Relaxed structures: Mn3FeSi4

Shear strain was applied to Mn3FeSi4 between [1-100] and [0001]. The strain is the decrease of the right angle between them, in hundredths of a radian. Indices refer to the conventional cell of the ordered crystal (R3). On the cubic axes of the simpler crystal in which Mn and Fe aren't told apart, [0001] is of the type <111> and [1-100] is of the type <211>. Only the atoms relaxed in the strained cells.

Mn3FeSi4 (R3), +1.5% shear strain between [1-100] and [0001], spin-polarized, relaxed in PBEsol (VASP):
8
Lattice="1.8396 2.5772 -3.1529 -3.6214 2.5363 0 1.8396 2.5772 3.1529" pbc="T T T"
Mn -0.478 4.192 -2.293
Si 1.621 3.463 -1.565
Si -2.13 3.43 -0.598
Fe 0.023 2.785 0.001
Si 0.038 5.029 -0.001
Mn 2.267 4.221 0.709
Mn -1.701 4.183 1.582
Si 0.591 3.46 2.164

Mn3FeSi4 (R3), +3% shear strain between [1-100] and [0001], spin-polarized, relaxed in PBEsol (VASP):
8
Lattice="1.8588 2.5909 -3.1529 -3.6022 2.509 0 1.8588 2.5909 3.1529" pbc="T T T"
Mn -0.45 4.186 -2.294
Si 1.647 3.477 -1.561
Si -2.106 3.408 -0.599
Fe 0.045 2.785 0.003
Si 0.075 5.028 -0.003
Mn 2.298 4.243 0.71
Mn -1.67 4.167 1.581
Si 0.621 3.469 2.163

Mn3FeSi4 (R3), +4.5% shear strain between [1-100] and [0001], spin-polarized, relaxed in PBEsol (VASP):
8
Lattice="1.878 2.6045 -3.1529 -3.583 2.4817 0 1.878 2.6045 3.1529" pbc="T T T"
Mn -0.423 4.178 -2.296
Si 1.673 3.491 -1.557
Si -2.08 3.387 -0.6
Fe 0.068 2.785 0.005
Si 0.112 5.027 -0.005
Mn 2.328 4.266 0.711
Mn -1.639 4.15 1.579
Si 0.652 3.478 2.162
